Relaxed structures from a DFT study of interstitial K in HfO2 (Pca21)

They can include metastable forms and reference structures, such as a clean host or a free molecule. Learned potentials proposed many of the starting structures, and made any amorphous part.

A periodic cell (Hf64KO128, charge -1), relaxed in r2SCAN:
193
Lattice="0 10.0601 10.1175 0 10.0601 -10.1175 -10.4923 10.0601 0" pbc="T T T"
O -1.134 10.06 -8.923
O -3.843 14.861 -8.844
O -6.471 15.255 -8.84
O -1.874 12.92 -8.357
O -7.147 17.929 -8.331
Hf -5.439 13.921 -7.57
Hf -8.038 16.245 -7.61
Hf -10.481 18.935 -7.606
Hf -2.836 11.437 -7.418
O -1.371 10.26 -6.422
O -4.047 14.899 -6.32
O -6.675 15.279 -6.325
O -9.242 19.924 -6.302
O -0.779 7.672 -6.131
O -5.993 12.922 -5.787
O -0.747 12.894 -5.795
O -3.323 17.244 -5.765
O -8.603 17.289 -5.828
O -5.966 17.949 -5.772
O -8.601 22.293 -5.787
O -3.378 12.323 -5.695
Hf -7.712 13.918 -5.053
Hf -10.351 16.269 -5.114
Hf -5.079 16.274 -5.066
Hf -5.126 11.259 -4.976
Hf -2.439 13.975 -5.011
Hf -7.694 18.946 -5.049
Hf -10.369 21.248 -5.044
K -2.489 8.599 -4.553
O -1.262 5.311 -3.792
O -6.553 10.28 -3.794
O -9.111 14.92 -3.809
O -3.829 14.953 -3.803
O -6.477 15.296 -3.805
O -1.185 15.301 -3.797
O -3.83 19.933 -3.792
O -9.043 19.966 -3.795
O -6.44 20.306 -3.797
O -9.07 24.969 -3.801
O -4.03 10.046 -3.664
O -1.11 10.333 -3.638
O -9.842 17.33 -3.335
O -4.555 17.283 -3.279
O -1.919 17.969 -3.271
O -9.749 22.34 -3.276
O -7.143 22.98 -3.259
O -4.531 12.352 -3.238
O -7.185 12.939 -3.244
O -1.917 12.952 -3.224
O -7.177 17.956 -3.244
Hf -0.173 3.886 -2.533
Hf -5.414 8.926 -2.548
Hf -8.064 11.248 -2.525
Hf -2.786 11.233 -2.52
Hf -0.156 13.917 -2.534
Hf -5.429 13.958 -2.515
Hf -8.071 16.279 -2.544
Hf -2.795 16.284 -2.541
Hf -5.412 18.95 -2.531
Hf -8.033 21.311 -2.537
Hf -2.823 6.183 -2.407
O -1.898 7.934 -2.422
Hf -0.136 8.926 -2.414
O -6.642 10.252 -1.272
O -9.276 14.913 -1.277
O -4.041 14.921 -1.284
O -6.679 15.309 -1.276
O -1.434 15.277 -1.276
O -4.021 19.949 -1.259
O -6.643 20.318 -1.274
O -9.295 24.981 -1.272
O -1.381 5.227 -1.23
O -4.007 9.824 -1.224
O -1.382 10.316 -1.186
O -9.237 19.965 -1.248
O -0.692 17.914 -0.874
O -8.574 17.278 -0.761
O -3.369 17.291 -0.816
O -8.565 27.324 -0.757
O -0.688 2.857 -0.728
O -5.923 7.875 -0.722
O -8.575 12.234 -0.72
O -3.333 12.213 -0.718
O -5.946 12.923 -0.706
O -0.682 12.916 -0.724
O -5.954 17.954 -0.737
O -8.581 22.304 -0.727
O -3.316 22.298 -0.729
O -5.942 22.949 -0.726
O -3.324 7.075 -0.506
O -0.521 8.016 -0.385
Hf -2.392 18.943 -0.156
Hf -2.433 3.854 0.007
Hf -5.098 6.193 0.046
Hf -2.413 8.836 -0.041
Hf -7.671 8.87 -0.016
Hf -10.318 11.225 0.014
Hf -5.06 11.202 0.001
Hf -7.689 13.921 -0.027
Hf -2.426 13.869 -0.047
Hf -5.064 16.287 -0.006
Hf -7.682 18.954 -0.018
Hf -10.33 21.28 0.02
Hf -5.053 21.305 0.018
Hf -7.705 23.96 0.001
Hf -10.336 26.332 -0.017
Hf -10.294 16.266 0.058
O -8.99 9.91 1.248
O -3.878 14.795 1.197
O -1.165 15.163 1.235
O -1.203 5.217 1.282
O -3.814 9.824 1.262
O -6.425 10.232 1.26
O -1.218 10.247 1.291
O -9.065 14.884 1.258
O -6.446 15.271 1.257
O -3.7 19.831 1.335
O -9.064 19.905 1.269
O -6.44 20.306 1.259
O -9.07 24.928 1.257
O -1.85 17.669 1.46
O -9.701 27.316 1.69
O -9.799 12.211 1.822
O -4.554 12.174 1.828
O -7.181 12.91 1.786
O -1.931 12.883 1.801
O -4.454 17.27 1.768
O -7.175 17.899 1.761
O -9.794 22.254 1.822
O -4.543 22.309 1.786
O -7.168 22.954 1.801
O -4.588 7.145 1.885
O -1.952 7.892 1.88
O -9.775 17.197 1.897
Hf -0.159 3.846 2.545
Hf -2.809 6.195 2.528
Hf -5.41 8.876 2.525
Hf -0.188 8.857 2.507
Hf -8.019 11.246 2.548
Hf -2.787 11.188 2.516
Hf -5.446 13.856 2.504
Hf -0.158 13.861 2.539
Hf -2.793 15.979 2.46
Hf -8.022 16.231 2.538
Hf -8.048 21.278 2.54
Hf -5.526 18.923 2.578
Hf -2.71 18.739 2.946
O -4.209 20.124 3.729
O -1.407 5.218 3.794
O -4.039 9.843 3.794
O -6.651 10.236 3.789
O -1.419 10.23 3.786
O -4.039 14.748 3.763
O -9.269 14.877 3.791
O -6.64 15.249 3.796
O -1.433 15.156 3.783
O -9.323 19.915 3.79
O -6.76 20.27 3.81
O -9.298 24.969 3.778
O -3.457 17.11 4.076
O -5.98 12.873 4.317
O -8.554 17.236 4.334
O -8.597 22.304 4.326
O -0.698 7.89 4.358
O -3.312 12.177 4.37
O -0.717 12.887 4.355
O -5.981 17.931 4.363
Hf -2.457 8.881 5.044
Hf -5.055 16.226 5.029
Hf -10.301 16.269 5.041
Hf -10.333 21.279 5.045
Hf -5.069 11.214 5.05
Hf -7.707 13.894 5.067
Hf -2.477 13.876 5.077
Hf -7.739 18.93 5.083
O -1.231 10.276 6.295
O -3.867 14.895 6.304
O -6.46 15.287 6.326
O -9.11 19.943 6.319
O -9.751 17.287 6.812
O -4.454 17.307 6.818
O -4.535 12.242 6.853
O -1.92 12.96 6.894
O -7.141 17.952 6.88
O -9.796 22.311 6.866
Hf -0.154 8.901 7.529
Hf -2.8 11.257 7.567
Hf -5.421 13.922 7.577
Hf -8.033 16.265 7.582
O -1.387 10.28 8.792
O -9.283 19.93 8.847
O -4.044 14.89 8.852
O -6.664 15.255 8.854

A periodic cell (Hf64KO128, charge -3), relaxed in r2SCAN:
193
Lattice="0 10.0601 10.1175 0 10.0601 -10.1175 -10.4923 10.0601 0" pbc="T T T"
O -1.228 10.019 -8.865
O -3.827 14.89 -8.855
O -6.456 15.261 -8.842
O -1.864 12.926 -8.356
O -7.128 17.934 -8.332
Hf -0.001 8.857 -7.566
Hf -5.432 13.923 -7.571
Hf -8.012 16.24 -7.604
Hf -2.837 11.38 -7.462
O -1.303 10.309 -6.384
O -4.037 14.9 -6.332
O -6.658 15.282 -6.312
O -9.212 19.912 -6.295
O -0.72 7.644 -6.103
O -5.981 12.929 -5.775
O -0.717 12.93 -5.768
O -3.325 17.247 -5.785
O -8.563 17.264 -5.798
O -5.954 17.951 -5.782
O -8.59 22.3 -5.791
O -3.36 12.308 -5.705
Hf -10.331 16.25 -5.1
Hf -5.076 16.268 -5.075
Hf -7.688 18.944 -5.051
Hf -10.376 21.242 -5.061
Hf -5.104 11.245 -4.995
Hf -7.703 13.912 -5.05
Hf -2.432 13.953 -5.019
K -2.497 8.668 -4.686
O -1.245 5.278 -3.787
O -6.547 10.275 -3.792
O -9.097 14.898 -3.789
O -3.831 14.946 -3.816
O -6.47 15.292 -3.803
O -1.175 15.294 -3.793
O -3.828 19.928 -3.812
O -9.048 19.957 -3.792
O -6.438 20.304 -3.8
O -9.065 24.974 -3.795
O -4.033 10.045 -3.646
O -1.106 10.349 -3.619
O -9.823 17.308 -3.316
O -4.556 17.283 -3.312
O -7.179 17.948 -3.251
O -1.912 17.943 -3.324
O -9.748 22.348 -3.255
O -7.147 22.975 -3.264
O -4.529 12.351 -3.235
O -7.191 12.93 -3.235
O -1.926 12.954 -3.223
Hf -2.791 16.271 -2.564
Hf -0.179 3.869 -2.523
O -1.886 7.907 -2.525
Hf -5.413 8.921 -2.55
Hf -8.069 11.24 -2.517
Hf -2.784 11.23 -2.519
Hf -5.433 13.948 -2.519
Hf -0.157 13.923 -2.514
Hf -8.067 16.273 -2.541
Hf -5.411 18.945 -2.539
Hf -8.046 21.312 -2.534
Hf -2.82 6.185 -2.433
Hf -0.152 8.913 -2.434
O -6.647 10.252 -1.269
O -9.285 14.906 -1.268
O -4.051 14.892 -1.291
O -6.691 15.29 -1.274
O -1.469 15.271 -1.262
O -4.061 19.974 -1.314
O -6.664 20.312 -1.275
O -9.324 24.997 -1.251
O -1.393 5.219 -1.231
O -4.015 9.816 -1.213
O -1.4 10.289 -1.181
O -9.256 19.96 -1.249
O -3.409 17.276 -0.893
O -0.679 17.917 -0.938
O -8.581 17.272 -0.758
O -5.974 17.948 -0.76
O -0.685 2.859 -0.711
O -5.932 7.876 -0.722
O -8.596 12.226 -0.708
O -3.336 12.199 -0.707
O -5.956 12.91 -0.707
O -0.701 12.89 -0.738
O -8.589 22.305 -0.718
O -3.33 22.32 -0.747
O -5.959 22.969 -0.731
O -8.577 27.335 -0.744
O -3.327 7.099 -0.546
O -0.551 7.989 -0.423
Hf -2.432 18.875 -0.112
Hf -2.434 3.846 0.013
Hf -5.092 6.195 0.034
Hf -2.422 8.84 -0.026
Hf -7.68 8.87 -0.012
Hf -10.353 11.195 0.024
Hf -5.062 11.203 0.003
Hf -7.694 13.909 -0.019
Hf -2.429 13.862 -0.024
Hf -5.05 16.287 -0.027
Hf -7.688 18.95 -0.018
Hf -10.338 21.269 0.013
Hf -5.055 21.299 0.014
Hf -7.717 23.973 0.001
Hf -10.299 16.258 0.051
Hf -10.404 26.395 0.062
O -9.016 9.91 1.243
O -3.861 14.838 1.203
O -1.109 15.044 1.227
O -3.833 19.994 1.243
O -1.194 5.221 1.286
O -3.82 9.828 1.267
O -6.433 10.238 1.26
O -1.217 10.233 1.291
O -9.057 14.883 1.262
O -6.431 15.275 1.257
O -1.658 17.454 1.297
O -9.079 19.891 1.267
O -6.489 20.332 1.256
O -9.045 24.926 1.283
O -4.38 17.374 1.626
O -7.153 17.892 1.744
O -9.633 27.319 1.726
O -9.804 12.205 1.83
O -4.551 12.183 1.826
O -1.929 12.846 1.815
O -7.175 12.912 1.794
O -9.794 22.234 1.816
O -4.547 22.37 1.771
O -7.18 22.968 1.818
O -4.571 7.16 1.868
O -1.943 7.888 1.872
O -9.769 17.203 1.878
Hf -2.799 6.191 2.527
Hf -5.411 8.878 2.523
Hf -0.177 8.856 2.507
Hf -8.024 11.247 2.547
Hf -2.788 11.181 2.526
Hf -5.422 13.876 2.507
Hf -2.728 16.042 2.466
Hf -8.012 16.241 2.531
Hf -8.044 21.272 2.528
Hf -0.16 3.843 2.55
Hf -0.133 13.836 2.557
Hf -5.488 18.966 2.558
Hf -2.725 18.752 2.653
O -1.405 5.224 3.796
O -4.038 9.84 3.791
O -6.641 10.244 3.786
O -1.407 10.223 3.785
O -4.017 14.724 3.778
O -9.261 14.887 3.794
O -1.403 15.152 3.793
O -6.629 15.257 3.787
O -9.305 19.913 3.787
O -4.167 20.098 3.753
O -6.738 20.303 3.816
O -9.269 24.95 3.791
O -3.497 17.138 4.017
O -0.691 7.884 4.336
O -5.973 12.88 4.319
O -8.556 17.245 4.321
O -5.993 17.942 4.346
O -8.598 22.301 4.329
O -3.305 12.163 4.37
O -0.714 12.87 4.369
Hf -2.457 8.874 5.035
Hf -5.066 11.218 5.05
Hf -5.027 16.244 5.009
Hf -10.298 16.269 5.044
Hf -7.697 13.906 5.066
Hf -2.474 13.874 5.075
Hf -7.721 18.932 5.074
Hf -10.323 21.269 5.052
O -1.239 10.271 6.295
O -3.852 14.902 6.303
O -6.456 15.282 6.323
O -9.103 19.945 6.316
O -4.536 12.247 6.842
O -9.745 17.3 6.794
O -4.464 17.309 6.808
O -1.923 12.946 6.903
O -7.147 17.952 6.881
O -9.801 22.299 6.87
Hf -0.172 8.905 7.527
Hf -2.803 11.235 7.581
Hf -5.426 13.922 7.579
Hf -8.052 16.272 7.599
O -1.378 10.31 8.824
O -4.058 14.901 8.848
O -9.285 19.93 8.845
O -6.677 15.269 8.855

A periodic cell (Hf64KO128, charge -2, atomic moments summing to 0.9 μB), relaxed in r2SCAN:
193
Lattice="0 10.0601 10.1175 0 10.0601 -10.1175 -10.4923 10.0601 0" pbc="T T T"
O -1.206 10.028 -8.88
O -3.831 14.877 -8.851
O -6.461 15.26 -8.841
O -1.869 12.921 -8.361
O -7.135 17.934 -8.338
Hf -5.435 13.919 -7.574
Hf -8.02 16.244 -7.609
Hf -10.471 18.933 -7.582
Hf -2.833 11.389 -7.453
O -1.317 10.28 -6.398
O -4.043 14.899 -6.329
O -6.666 15.281 -6.318
O -9.216 19.92 -6.3
O -0.758 7.64 -6.151
O -5.986 12.929 -5.779
O -0.731 12.918 -5.777
O -3.326 17.249 -5.78
O -8.588 17.284 -5.818
O -5.96 17.949 -5.782
O -8.591 22.303 -5.792
O -3.363 12.308 -5.707
Hf -7.708 13.918 -5.051
Hf -10.341 16.258 -5.113
Hf -5.079 16.271 -5.075
Hf -10.372 21.247 -5.056
Hf -5.111 11.249 -4.993
Hf -2.438 13.962 -5.018
Hf -7.686 18.947 -5.049
K -2.482 8.644 -4.642
O -1.254 5.298 -3.79
O -6.55 10.28 -3.795
O -9.105 14.912 -3.798
O -3.834 14.95 -3.811
O -6.475 15.299 -3.806
O -1.184 15.302 -3.792
O -3.831 19.933 -3.805
O -9.044 19.966 -3.797
O -6.436 20.307 -3.801
O -9.07 24.976 -3.798
O -4.031 10.045 -3.66
O -1.105 10.349 -3.625
O -9.837 17.325 -3.335
O -4.557 17.288 -3.303
O -1.918 17.962 -3.301
O -9.747 22.351 -3.264
O -7.145 22.979 -3.266
O -4.533 12.354 -3.238
O -7.192 12.941 -3.235
O -1.925 12.958 -3.225
O -7.179 17.954 -3.247
Hf -5.413 8.927 -2.552
Hf -2.795 16.279 -2.559
Hf -0.176 3.883 -2.532
O -1.902 7.934 -2.471
Hf -2.787 11.232 -2.525
Hf -8.067 11.251 -2.522
Hf -0.159 13.924 -2.521
Hf -5.432 13.957 -2.52
Hf -8.07 16.278 -2.544
Hf -5.414 18.951 -2.532
Hf -8.04 21.315 -2.536
Hf -2.822 6.192 -2.422
Hf -0.146 8.922 -2.427
O -6.646 10.258 -1.273
O -9.281 14.912 -1.273
O -4.051 14.915 -1.289
O -6.687 15.302 -1.275
O -1.461 15.28 -1.264
O -9.249 19.967 -1.25
O -4.037 19.965 -1.295
O -6.656 20.318 -1.272
O -9.32 25 -1.259
O -1.391 5.223 -1.233
O -4.014 9.825 -1.221
O -1.395 10.306 -1.184
O -3.395 17.297 -0.869
O -0.683 17.923 -0.927
O -8.579 17.281 -0.763
O -8.575 27.34 -0.753
O -0.687 2.859 -0.722
O -5.931 7.878 -0.724
O -8.59 12.233 -0.709
O -3.337 12.212 -0.715
O -5.952 12.92 -0.709
O -0.697 12.908 -0.734
O -5.968 17.957 -0.745
O -8.588 22.311 -0.725
O -3.324 22.314 -0.742
O -5.951 22.965 -0.729
O -3.33 7.091 -0.529
O -0.537 8.003 -0.41
Hf -2.405 18.91 -0.155
Hf -2.433 3.852 0.009
Hf -5.096 6.196 0.038
Hf -2.417 8.839 -0.039
Hf -7.674 8.874 -0.016
Hf -10.335 11.216 0.015
Hf -5.06 11.207 0.001
Hf -7.689 13.918 -0.024
Hf -2.429 13.87 -0.027
Hf -5.054 16.293 -0.017
Hf -7.69 18.958 -0.016
Hf -10.341 21.278 0.012
Hf -5.056 21.305 0.011
Hf -7.711 23.971 0.002
Hf -10.384 26.375 0.031
Hf -10.3 16.264 0.052
O -9.007 9.915 1.244
O -3.864 14.838 1.2
O -1.124 15.087 1.233
O -1.197 5.217 1.283
O -3.819 9.829 1.261
O -6.428 10.241 1.259
O -1.217 10.239 1.289
O -9.059 14.884 1.259
O -6.434 15.281 1.256
O -1.722 17.523 1.326
O -9.077 19.903 1.264
O -3.795 19.933 1.261
O -6.473 20.33 1.258
O -9.051 24.932 1.271
O -4.399 17.356 1.687
O -9.656 27.324 1.705
O -9.804 12.205 1.825
O -4.55 12.185 1.823
O -7.176 12.919 1.79
O -1.931 12.859 1.808
O -7.161 17.898 1.751
O -9.795 22.244 1.813
O -4.547 22.342 1.777
O -7.178 22.966 1.812
O -4.579 7.155 1.875
O -1.944 7.888 1.869
O -9.773 17.203 1.882
Hf -0.164 3.844 2.548
Hf -2.803 6.193 2.527
Hf -5.411 8.879 2.523
Hf -0.181 8.86 2.505
Hf -2.786 11.183 2.521
Hf -8.015 11.256 2.545
Hf -0.143 13.845 2.549
Hf -5.427 13.875 2.505
Hf -2.746 16.029 2.47
Hf -8.02 16.24 2.535
Hf -8.051 21.278 2.53
Hf -5.518 18.957 2.561
Hf -2.712 18.745 2.735
O -4.184 20.099 3.735
O -1.407 5.221 3.794
O -4.041 9.842 3.79
O -6.644 10.245 3.785
O -1.413 10.224 3.783
O -4.024 14.74 3.772
O -9.268 14.885 3.792
O -1.415 15.152 3.791
O -6.635 15.256 3.786
O -9.313 19.917 3.788
O -6.751 20.291 3.808
O -9.28 24.96 3.781
O -3.487 17.137 4.043
O -0.697 7.886 4.34
O -5.975 12.88 4.314
O -8.562 17.243 4.325
O -5.997 17.938 4.341
O -8.6 22.306 4.326
O -3.309 12.171 4.367
O -0.717 12.877 4.362
Hf -2.457 8.879 5.038
Hf -5.066 11.219 5.048
Hf -5.038 16.245 5.017
Hf -10.305 16.269 5.042
Hf -10.327 21.277 5.047
Hf -7.698 13.908 5.065
Hf -2.479 13.877 5.075
Hf -7.73 18.931 5.075
O -1.235 10.279 6.295
O -3.859 14.902 6.305
O -6.46 15.287 6.325
O -9.102 19.95 6.316
O -4.535 12.25 6.845
O -9.745 17.301 6.794
O -4.463 17.312 6.811
O -1.922 12.958 6.898
O -7.148 17.956 6.878
O -9.8 22.309 6.866
Hf -0.16 8.909 7.516
Hf -2.805 11.251 7.569
Hf -5.426 13.927 7.578
Hf -8.045 16.273 7.591
O -1.385 10.296 8.811
O -4.053 14.9 8.848
O -9.287 19.937 8.843
O -6.677 15.267 8.855

A periodic cell (Hf64KO128, atomic moments summing to 0.8 μB), relaxed in r2SCAN:
193
Lattice="0 10.0601 10.1175 0 10.0601 -10.1175 -10.4923 10.0601 0" pbc="T T T"
O -6.44 15.271 -8.856
O -1.18 10.251 -8.842
O -3.827 14.895 -8.846
O -9.01 20.003 -8.754
O -1.909 12.918 -8.293
O -7.178 17.889 -8.268
Hf -0.183 8.864 -7.562
Hf -2.796 11.229 -7.571
Hf -5.412 13.909 -7.586
Hf -8.046 16.226 -7.571
O -1.45 10.224 -6.308
O -4.037 14.909 -6.323
O -6.655 15.262 -6.335
O -9.354 19.778 -6.14
O -0.747 7.838 -5.798
O -3.322 12.232 -5.766
O -5.944 12.915 -5.77
O -0.687 12.969 -5.753
O -3.347 17.281 -5.793
O -8.566 17.208 -5.735
O -5.98 17.933 -5.737
Hf -2.471 8.861 -5.053
Hf -5.081 11.223 -5.063
Hf -7.697 13.909 -5.067
Hf -2.452 13.929 -5.059
Hf -10.333 16.24 -5.073
O -8.528 22.137 -5.144
Hf -5.075 16.256 -5.047
Hf -7.712 18.942 -5.033
Hf -10.423 21.321 -4.917
O -1.208 5.196 -3.798
O -3.859 9.865 -3.815
O -1.278 10.197 -3.764
O -6.478 10.261 -3.802
O -9.086 14.892 -3.823
O -3.836 14.902 -3.792
O -6.461 15.279 -3.821
O -1.229 15.289 -3.792
O -3.829 19.926 -3.795
O -6.464 20.317 -3.795
O -9.085 24.935 -3.811
O -9.116 19.89 -3.705
O -7.162 12.935 -3.255
O -1.917 12.901 -3.277
O -9.807 17.264 -3.268
O -1.913 7.863 -3.245
O -4.541 12.217 -3.238
O -4.54 17.268 -3.243
O -7.155 17.98 -3.231
O -1.913 17.955 -3.228
O -7.183 23.044 -3.1
O -9.906 22.222 -3.009
Hf -2.778 11.212 -2.565
Hf -8.071 16.328 -2.624
Hf -0.193 3.826 -2.547
Hf -2.792 6.201 -2.513
Hf -5.459 8.871 -2.541
Hf -0.158 8.895 -2.512
Hf -8.048 11.243 -2.547
Hf -5.403 13.901 -2.544
Hf -0.182 13.933 -2.495
Hf -2.803 16.271 -2.523
Hf -5.411 18.961 -2.51
Hf -8.062 21.318 -2.532
O -6.642 15.393 -1.355
O -1.412 5.214 -1.264
O -3.986 9.814 -1.304
O -6.666 10.298 -1.258
O -1.399 10.268 -1.257
O -4.044 14.908 -1.26
O -9.315 14.997 -1.35
O -1.417 15.293 -1.264
O -4.016 19.918 -1.259
O -6.652 20.316 -1.272
O -9.275 24.963 -1.27
O -9.27 19.912 -1.217
O -8.653 12.407 -0.867
O -5.975 7.835 -0.792
O -3.294 12.248 -0.759
O -0.722 2.857 -0.734
O -3.309 7.189 -0.699
O -0.686 7.899 -0.717
O -5.978 12.96 -0.742
O -0.7 12.962 -0.651
O -8.56 17.259 -0.734
O -3.324 17.252 -0.698
O -0.693 17.948 -0.71
O -5.923 17.96 -0.698
O -8.539 22.27 -0.653
O -3.302 22.271 -0.686
O -5.908 22.993 -0.669
O -8.569 27.312 -0.715
Hf -7.785 14.185 -0.259
Hf -4.899 11.17 -0.081
Hf -2.459 3.855 0.001
Hf -5.071 6.192 -0.015
Hf -2.406 8.877 0.012
Hf -10.338 11.241 0.009
Hf -2.452 13.948 0.011
Hf -10.339 16.301 0.002
Hf -5.057 16.264 0.031
Hf -7.683 18.949 0
Hf -2.441 18.942 0.009
Hf -10.302 21.306 0.004
Hf -5.064 21.291 0.009
Hf -7.672 23.967 0
Hf -10.303 26.323 0.007
Hf -7.665 8.83 0.075
K -7.263 11.855 0.938
O -6.115 9.887 1.072
O -3.658 9.984 1.229
O -9.068 14.916 1.186
O -6.485 15.089 1.215
O -1.215 5.232 1.258
O -1.12 10.23 1.279
O -3.821 14.922 1.278
O -1.204 15.281 1.265
O -9.034 19.919 1.292
O -3.811 19.923 1.269
O -6.435 20.29 1.266
O -9.076 24.953 1.254
O -9.754 12.342 1.734
O -4.521 7.217 1.783
O -1.894 7.879 1.814
O -4.716 12.237 1.807
O -1.963 12.926 1.813
O -9.776 17.249 1.805
O -4.549 17.245 1.823
O -7.138 17.885 1.799
O -1.918 17.949 1.808
O -9.792 22.285 1.836
O -4.538 22.281 1.826
O -7.158 22.981 1.827
O -9.788 27.324 1.815
Hf -0.206 3.899 2.531
Hf -2.8 6.21 2.527
Hf -0.14 8.876 2.54
Hf -0.176 13.904 2.522
Hf -8.035 16.229 2.536
Hf -2.784 16.259 2.534
Hf -5.418 18.942 2.538
Hf -8.034 21.298 2.533
Hf -5.394 8.836 2.594
Hf -2.756 11.244 2.572
Hf -5.424 13.92 2.693
O -7.382 13.143 2.917
Hf -8.466 11.353 3.076
O -1.421 5.241 3.789
O -4.035 9.877 3.787
O -1.413 10.235 3.795
O -6.718 10.265 3.762
O -9.286 14.91 3.776
O -4 14.907 3.811
O -1.415 15.262 3.79
O -6.569 15.43 3.806
O -9.283 19.929 3.808
O -4.05 19.938 3.785
O -6.667 20.311 3.784
O -9.297 24.934 3.777
O -3.318 12.225 4.346
O -0.72 12.9 4.323
O -8.58 17.264 4.324
O -3.345 17.261 4.325
O -8.571 22.281 4.348
O -0.704 7.883 4.359
O -5.932 18.002 4.378
O -5.745 13.063 4.698
Hf -7.625 13.912 5.036
Hf -2.439 8.876 5.071
Hf -5.063 11.223 5.108
Hf -2.455 13.918 5.066
Hf -10.313 16.254 5.075
Hf -5.07 16.289 5.079
Hf -7.704 18.944 5.055
Hf -10.323 21.289 5.056
O -1.204 10.241 6.33
O -3.829 14.907 6.332
O -6.475 15.299 6.322
O -9.086 19.92 6.34
O -9.799 22.293 6.821
O -1.924 12.908 6.868
O -9.785 17.252 6.879
O -4.535 17.271 6.882
O -7.177 17.944 6.851
O -4.53 12.176 6.962
Hf -0.153 8.886 7.608
Hf -2.784 11.22 7.61
Hf -5.421 13.899 7.578
Hf -8.032 16.238 7.584
O -6.647 15.27 8.85
O -1.398 10.245 8.868
O -4.03 14.89 8.857
O -9.272 19.976 8.895

A periodic cell (Hf32KO64, charge -1), relaxed in r2SCAN:
97
Lattice="10.4923 0 0 5.2462 -10.0601 0 5.2462 0 -10.1175" pbc="T T T"
Hf 8.069 -1.174 -10.11
O 19.785 -9.873 -8.864
O 14.527 -9.754 -8.915
O 17.097 -5.282 -8.88
O 9.287 -4.789 -8.855
O 14.519 -4.826 -8.9
O 6.667 -0.201 -8.853
O 11.949 -0.096 -8.925
O 11.876 -5.204 -8.845
O 11.238 -2.717 -8.476
O 8.607 -7.253 -8.393
O 11.192 -7.924 -8.291
O 16.431 -7.879 -8.318
O 13.767 -7.194 -8.302
O 5.866 -2.875 -8.27
O 8.589 -2.099 -8.266
O 13.81 -2.148 -8.312
Hf 10.434 -0.925 -7.833
Hf 7.502 -3.902 -7.696
Hf 12.92 -8.909 -7.56
Hf 18.232 -8.875 -7.564
Hf 15.512 -6.215 -7.619
Hf 12.937 -3.838 -7.639
Hf 5.029 -1.147 -7.577
Hf 10.286 -6.259 -7.534
K 9.849 -3.274 -6.653
O 8.712 -5.232 -6.549
O 6.266 -5.138 -6.365
O 11.633 -0.104 -6.418
O 9.086 -0.003 -6.363
O 9.06 -9.909 -6.322
O 11.612 -5.162 -6.253
O 14.211 -4.851 -6.338
O 6.434 -0.206 -6.317
O 12.272 -2.677 -6.059
O 7.15 -7.871 -5.802
O 12.417 -7.919 -5.771
O 9.803 -7.273 -5.763
O 14.999 -7.259 -5.816
O 7.336 -2.88 -5.75
O 4.533 -2.206 -5.711
Hf 15.911 -8.917 -5.069
Hf 13.28 -6.224 -5.059
Hf 10.641 -8.943 -5.049
Hf 8.031 -6.257 -5.005
Hf 5.411 -3.872 -5.023
Hf 13.296 -1.37 -4.865
Hf 8.064 -1.176 -4.913
O 10.034 -1.956 -4.685
Hf 11.153 -3.694 -4.589
O 9.3 -9.892 -3.784
O 14.465 -9.736 -3.793
O 6.68 -5.221 -3.814
O 14.582 -4.872 -3.817
O 9.334 -4.826 -3.844
O 6.658 -0.184 -3.793
O 11.908 -0.2 -3.807
O 11.971 -5.348 -3.669
O 6.011 -7.886 -3.291
O 11.206 -7.917 -3.223
O 8.624 -7.228 -3.212
O 13.862 -7.183 -3.242
O 5.936 -2.873 -3.232
O 3.352 -2.037 -2.959
O 8.383 -2.017 -2.915
O 11.077 -3.092 -2.553
Hf 10.274 -1.197 -2.565
Hf 7.727 -8.922 -2.525
Hf 12.974 -8.857 -2.535
Hf 5.114 -6.226 -2.542
Hf 10.35 -6.186 -2.54
Hf 7.726 -3.872 -2.528
Hf 5.144 -1.138 -2.478
Hf 13.02 -3.821 -2.438
O 9.148 -9.817 -1.265
O 14.384 -9.85 -1.282
O 6.524 -5.247 -1.287
O 3.949 -4.856 -1.274
O 9.115 -4.831 -1.292
O 1.253 -0.231 -1.287
O 6.518 -0.161 -1.266
O 11.783 -5.277 -1.227
O 7.183 -7.908 -0.719
O 12.449 -7.863 -0.733
O 4.581 -7.217 -0.742
O 9.798 -7.139 -0.699
O 7.208 -2.92 -0.696
O 4.617 -2.106 -0.65
O 9.829 -2.083 -0.588
O 2.047 -2.949 -0.452
Hf 10.713 -8.79 -0.065
Hf 10.677 -3.844 -0.103
Hf 5.437 -8.919 -0.014
Hf 8.034 -6.195 -0.004
Hf 13.341 -6.186 -0.015
Hf 5.443 -3.855 -0.03
Hf 8.079 -1.2 -0.039
